Relaxed structures: HfMo3C2N2

In HfMo3C2N2, every Mo atom was replaced by Al, Cr or W. Each began in the structure of HfMo3C2N2, and the atoms and the lattice relaxed within its symmetry.

HfMo3C2N2 (C2/m), relaxed in PBEsol:
{"group": "C2/m", "cell": {"a": 12.425, "b": 2.938, "c": 5.054, "beta": 113.91}, "sites": [["C", "4i", 0.1278, 0, 0.4718], ["Hf", "2a", 0, 0, 0], ["Mo", "2d", 0, 0.5, 0.5], ["Mo", "4i", 0.2492, 0.5, 0.7336], ["N", "4i", 0.1275, 0.5, 0.9587]]}

HfMo3C2N2 (C2/m), relaxed in HSE06:
{"group": "C2/m", "cell": {"a": 12.382, "b": 2.961, "c": 5.076, "beta": 114.11}, "sites": [["C", "4i", 0.1275, 0, 0.779], ["Hf", "2a", 0, 0, 0], ["Mo", "2d", 0, 0.5, 0.5], ["Mo", "4i", 0.2484, 0.5, 0.7742], ["N", "4i", 0.1288, 0.5, 0.2943]]}

HfMo3C2N2 (C2/m), relaxed in HISS:
{"group": "C2/m", "cell": {"a": 12.321, "b": 2.957, "c": 5.077, "beta": 114.19}, "sites": [["C", "4i", 0.1273, 0, 0.7778], ["Hf", "2a", 0, 0, 0], ["Mo", "2d", 0, 0.5, 0.5], ["Mo", "4i", 0.2482, 0.5, 0.7779], ["N", "4i", 0.1292, 0.5, 0.2932]]}

HfAl3C2N2 (C2/m), unstable to distortion according to a learned potential, relaxed in PBEsol:
{"group": "C2/m", "cell": {"a": 11.36, "b": 2.988, "c": 5.239, "beta": 113.72}, "sites": [["Al", "2d", 0, 0.5, 0.5], ["Al", "4i", 0.2432, 0.5, 0.7453], ["C", "4i", 0.1273, 0, 0.4635], ["Hf", "2a", 0, 0, 0], ["N", "4i", 0.1331, 0.5, 0.9658]]}

HfAl3C2N2 (C2/m), unstable to distortion according to a learned potential, relaxed in HSE06:
{"group": "C2/m", "cell": {"a": 11.375, "b": 2.968, "c": 5.279, "beta": 113.72}, "sites": [["Al", "2d", 0, 0.5, 0.5], ["Al", "4i", 0.2435, 0.5, 0.7482], ["C", "4i", 0.1278, 0, 0.461], ["Hf", "2a", 0, 0, 0], ["N", "4i", 0.1334, 0.5, 0.9643]]}

HfAl3C2N2 (C2/m), unstable to distortion according to a learned potential, relaxed in HISS:
{"group": "C2/m", "cell": {"a": 11.376, "b": 2.938, "c": 5.274, "beta": 113.98}, "sites": [["Al", "2d", 0, 0.5, 0.5], ["Al", "4i", 0.2441, 0.5, 0.7495], ["C", "4i", 0.1277, 0, 0.4592], ["Hf", "2a", 0, 0, 0], ["N", "4i", 0.1335, 0.5, 0.9637]]}

HfCr3C2N2 (C2/m), relaxed in PBEsol:
{"group": "C2/m", "cell": {"a": 11.562, "b": 2.834, "c": 4.856, "beta": 114.2}, "sites": [["C", "4i", 0.1305, 0, 0.4816], ["Cr", "2d", 0, 0.5, 0.5], ["Cr", "4i", 0.2469, 0.5, 0.7283], ["Hf", "2a", 0, 0, 0], ["N", "4i", 0.1353, 0.5, 0.9583]]}

HfCr3C2N2 (C2/m), relaxed in HSE06:
{"group": "C2/m", "cell": {"a": 11.522, "b": 2.846, "c": 4.863, "beta": 114.14}, "sites": [["C", "4i", 0.1299, 0, 0.4868], ["Cr", "2d", 0, 0.5, 0.5], ["Cr", "4i", 0.2465, 0.5, 0.7154], ["Hf", "2a", 0, 0, 0], ["N", "4i", 0.1378, 0.5, 0.9694]]}

HfCr3C2N2 (C2/m), relaxed in HISS:
{"group": "C2/m", "cell": {"a": 11.447, "b": 2.857, "c": 4.847, "beta": 113.81}, "sites": [["C", "4i", 0.1302, 0, 0.4906], ["Cr", "2d", 0, 0.5, 0.5], ["Cr", "4i", 0.2464, 0.5, 0.7104], ["Hf", "2a", 0, 0, 0], ["N", "4i", 0.1408, 0.5, 0.9813]]}

HfW3C2N2 (C2/m), relaxed in PBEsol:
{"group": "C2/m", "cell": {"a": 12.538, "b": 2.925, "c": 5.045, "beta": 113.65}, "sites": [["C", "4i", 0.1274, 0, 0.7834], ["Hf", "2a", 0, 0, 0], ["N", "4i", 0.1286, 0.5, 0.2995], ["W", "2d", 0, 0.5, 0.5], ["W", "4i", 0.2495, 0.5, 0.7635]]}

HfW3C2N2 (C2/m), relaxed in HSE06:
{"group": "C2/m", "cell": {"a": 12.47, "b": 2.957, "c": 5.065, "beta": 113.69}, "sites": [["C", "4i", 0.1266, 0, 0.7782], ["Hf", "2a", 0, 0, 0], ["N", "4i", 0.1305, 0.5, 0.2978], ["W", "2d", 0, 0.5, 0.5], ["W", "4i", 0.2485, 0.5, 0.7733]]}

HfW3C2N2 (C2/m), relaxed in HISS:
{"group": "C2/m", "cell": {"a": 12.405, "b": 2.954, "c": 5.063, "beta": 113.77}, "sites": [["C", "4i", 0.1263, 0, 0.7769], ["Hf", "2a", 0, 0, 0], ["N", "4i", 0.131, 0.5, 0.2973], ["W", "2d", 0, 0.5, 0.5], ["W", "4i", 0.2483, 0.5, 0.7765]]}

HfAl3C2N2 (C2/m), held on the lattice of HfMo3C2N2, relaxed in r2SCAN:
{"group": "C2/m", "cell": {"a": 12.447, "b": 2.975, "c": 5.111, "beta": 114.19}, "sites": [["Al", "2d", 0, 0.5, 0.5], ["Al", "4i", 0.2449, 0.5, 0.7434], ["C", "4i", 0.1298, 0, 0.463], ["Hf", "2a", 0, 0, 0], ["N", "4i", 0.1267, 0.5, 0.9494]]}

HfAl3C2N2 (C2/m), held on the lattice of HfMo3C2N2, relaxed in PBEsol:
{"group": "C2/m", "cell": {"a": 12.425, "b": 2.938, "c": 5.054, "beta": 113.9}, "sites": [["Al", "2d", 0, 0.5, 0.5], ["Al", "4i", 0.2474, 0.5, 0.7477], ["C", "4i", 0.1297, 0, 0.4638], ["Hf", "2a", 0, 0, 0], ["N", "4i", 0.1282, 0.5, 0.9522]]}

HfAl3C2N2 (C2/m), held on the lattice of HfMo3C2N2, relaxed in HSE06:
{"group": "C2/m", "cell": {"a": 12.382, "b": 2.962, "c": 5.075, "beta": 114.1}, "sites": [["Al", "2d", 0, 0.5, 0.5], ["Al", "4i", 0.2468, 0.5, 0.7464], ["C", "4i", 0.1313, 0, 0.8006], ["Hf", "2a", 0, 0, 0], ["N", "4i", 0.1255, 0.5, 0.3063]]}

HfAl3C2N2 (C2/m), held on the lattice of HfMo3C2N2, relaxed in HISS:
{"group": "C2/m", "cell": {"a": 12.32, "b": 2.957, "c": 5.078, "beta": 114.2}, "sites": [["Al", "2d", 0, 0.5, 0.5], ["Al", "4i", 0.2469, 0.5, 0.7456], ["C", "4i", 0.1313, 0, 0.8016], ["Hf", "2a", 0, 0, 0], ["N", "4i", 0.1256, 0.5, 0.3066]]}
